Crystal record: Cs2TeCl4I2 (I4/mmm)

Cs2TeCl4I2 was built from Cs2TeCl4Br2 (I4/mmm) by replacing Br by I.

How was it computed?
r2SCAN: meta-GGA DFT (our DFT code), gave the structure
HSE06: hybrid DFT (our DFT code), at the r2SCAN geometry
PBEsol: plane-wave DFT (our DFT code), relaxed for itself
RS-DDH: dielectric-dependent hybrid DFT (VASP), at the r2SCAN geometry

Computing times, on virtual CPUs of a shared AMD EPYC server
Method | k-points | One run
r2SCAN (our DFT code) | 5×5×5 | 78 s on 1 CPU
PBEsol (our DFT code) | 5×5×5 | 42 s on 1 CPU
RS-DDH (VASP) | 3×3×3 | not given
HSE06 (our DFT code) | 3×3×3 | 56 s on 2 CPUs
One run is the wall time to compute the 9-atom cell from scratch, at fixed geometry with those k-points, plus any analysis of its bands, orbitals and charges, which differs between methods. One run of RS-DDH (VASP) leaves out the run for its permittivity.

The RS-DDH k-mesh misses a band edge, which was reached by a step of 0.27 eV along the r2SCAN bands. Spin-orbit coupling is left out of the properties listed below, though the crystal holds I and Te. The formation energy's elemental references include the I2 molecule. RS-DDH is a range-separated dielectric-dependent hybrid on PBE, with a quarter of exact exchange within the Thomas-Fermi range and a share 1/ε∞ beyond it. By the cell's electronic permittivity in r2SCAN, 1/ε∞ is 26.4%.

What does the calculation predict?
Property | Method and value
Band gap (eV) | r2SCAN gives 1.95, HSE06 gives 2.32, PBEsol gives 1.67, RS-DDH gives 3.03
Formation energy (eV/atom) | r2SCAN gives −1.381, PBEsol gives −1.268
Volume per atom (Å³) | r2SCAN gives 37.80, PBEsol gives 35.79
Mean static permittivity | r2SCAN gives 8.5
Bulk modulus (GPa) | PBEsol gives 11
Harmonic-mean electron mass (m_e) | r2SCAN gives 0.431, PBEsol gives 0.356
Harmonic-mean hole mass (m_e) | r2SCAN gives 1.94, PBEsol gives 2.36

In r2SCAN the gap is indirect; the valence edge is mainly I p and Cl p; the conduction edge is mainly Te p and I p.

What is known of its stability?
At 0 K, r2SCAN finds no imaginary vibration at the zone centre.

Where are the atoms?
The crystal is tetragonal, I4/mmm (No. 139), with a = 8.039 Å, c = 10.530 Å. Its sites are Cl 8h (0.225, 0.225, 0); I 4e (0, 0, 0.2797); Te 2a (0, 0, 0); Cs 4d (0, 1/2, 1/4). Te has 4 Cl at 2.56 and 2 I at 2.95 Å.